Relaxed structures: TaB

In TaB, every B atom was replaced by C, Al or Ga. Each began in the structure of TaB, and the atoms and the lattice relaxed within its symmetry.

TaB (Cmcm), relaxed in BEEF-vdW (VASP):
{"group": "Cmcm", "cell": {"a": 3.293, "b": 8.723, "c": 3.165}, "sites": [["B", "4c", 0, 0.4402, 0.75], ["Ta", "4c", 0, 0.1454, 0.75]]}

TaC (Cmcm), unstable to distortion according to a learned potential, relaxed in HSE06 (our DFT code):
{"group": "Cmcm", "cell": {"a": 3.103, "b": 10.209, "c": 3.067}, "sites": [["C", "4c", 0, 0.359, 0.75], ["Ta", "4c", 0, 0.1454, 0.75]]}

TaAl (Cmcm), unstable to distortion according to a learned potential, relaxed in r2SCAN (our DFT code):
{"group": "Cmcm", "cell": {"a": 2.905, "b": 10.475, "c": 4.346}, "sites": [["Al", "4c", 0, 0.4311, 0.25], ["Ta", "4c", 0, 0.1715, 0.25]]}

TaAl (Cmcm), unstable to distortion according to a learned potential, relaxed in HSE06 (our DFT code):
{"group": "Cmcm", "cell": {"a": 2.876, "b": 10.496, "c": 4.389}, "sites": [["Al", "4c", 0, 0.4316, 0.25], ["Ta", "4c", 0, 0.173, 0.25]]}

TaGa (Cmcm), relaxed in r2SCAN (our DFT code):
{"group": "Cmcm", "cell": {"a": 3.497, "b": 9.898, "c": 3.738}, "sites": [["Ga", "4c", 0, 0.4224, 0.25], ["Ta", "4c", 0, 0.1581, 0.25]]}

TaGa (Cmcm), relaxed in BEEF-vdW (VASP):
{"group": "Cmcm", "cell": {"a": 3.491, "b": 10.032, "c": 3.791}, "sites": [["Ga", "4c", 0, 0.4227, 0.25], ["Ta", "4c", 0, 0.1598, 0.25]]}

TaGa (Cmcm), relaxed in r2SCAN+D3(BJ) (our DFT code):
{"group": "Cmcm", "cell": {"a": 3.478, "b": 9.853, "c": 3.724}, "sites": [["Ga", "4c", 0, 0.4225, 0.25], ["Ta", "4c", 0, 0.1579, 0.25]]}

TaGa (Cmcm), relaxed in HSE06 (our DFT code):
{"group": "Cmcm", "cell": {"a": 3.493, "b": 9.926, "c": 3.745}, "sites": [["Ga", "4c", 0, 0.4224, 0.25], ["Ta", "4c", 0, 0.159, 0.25]]}

TaC (Cmcm), held on the lattice of TaB, relaxed in HSE06 (our DFT code):
{"group": "Cmcm", "cell": {"a": 3.273, "b": 8.676, "c": 3.152}, "sites": [["C", "4c", 0, 0.3757, 0.75], ["Ta", "4c", 0, 0.1376, 0.75]]}
